Cubic EuFe4Sb12 from first principles

The starting structure is that of TbFe4P12 (Im-3), with Tb replaced by Eu, and P replaced by Sb.

Method
VASP relaxed the atoms and the lattice in PBE+U, with PBE PAW potentials (Fe_pv, Sb, Eu), a 520 eV cutoff, Gaussian smearing of 0.1 eV, U = 6 eV on Eu f and 4×4×4 k-points along the computed cell's own vectors. The spins are collinear and spin–orbit coupling is left out, so no moment has an orbital part. An atom's moment is the part within a sphere round it, so the atoms' moments needn't add up to the cell's. In a test, such moments on V to Ni lay typically 0.2 to 0.4 μB from measured ordered moments. In a test, a search of spin orders like the one below ended with antiparallel spins for three in four known antiferromagnets, and with parallel ones for seven in eight ferromagnets.

Computing times, on virtual CPUs of a shared Intel Xeon server
Method | k-points | Work | Runs | Total CPU time
PBE+U (VASP) | 4×4×4 | 1 cell of 17 atoms, relaxed | 4 | 3.9 h
A total includes any relaxation, mostly from another method's geometry, and further runs for band edges, spin states, other properties or references, whose cells and meshes can differ.

The PBE+U formation energy is against the pure elements, each relaxed by the same method, and has no fitted corrections. In a test on known compounds, such values lay typically 0.05 eV per atom from measured enthalpies, and over 0.18 in one case of ten. It doesn't show whether the crystal is stable against other compounds.

Structure
The crystal is cubic, Im-3 (No. 204), with a = 9.209 Å. These and the sites are of the conventional cell, and the computed one has 17 atoms.

Element | Site | Position | Spin moment in PBE+U (μB)
Fe | 8c | 1/4, 1/4, 1/4 | −0.61
Sb | 24g | 0, 0.3355, 0.1626 | 0.01
Eu | 2a | 0, 0, 0 | 6.76

Results
Property | Method and value
Net spin moment of the 17-atom cell | PBE+U gives 5.03 μB
Formation energy | PBE+U gives −0.182 eV/atom
Volume | PBE+U gives 22.97 Å³ per atom

In PBE+U the state given has antiparallel spins that don't cancel, and no gap or one of under 0.1 eV. Its spins started with sizes of 3 μB on Fe and 7 μB on Eu. The crystal was first relaxed from a start with the spin of Eu opposed to those of the 3d metals, and two other patterns of signs were then tried at that geometry. The first state is the one given. The nearest other had parallel spins, with a net moment of 8.97 μB for this cell, and lay 13 meV per atom of Eu or Fe above it. An order that wasn't tried may lie lower. The relaxation kept the symmetry of the atoms and their starting spins. Any distortions of under 0.02 Å were then averaged out.

Experiment
The measured lattice constant a is 9.17 Å (Qiu et al., 2011), while PBE+U gives 9.209 Å.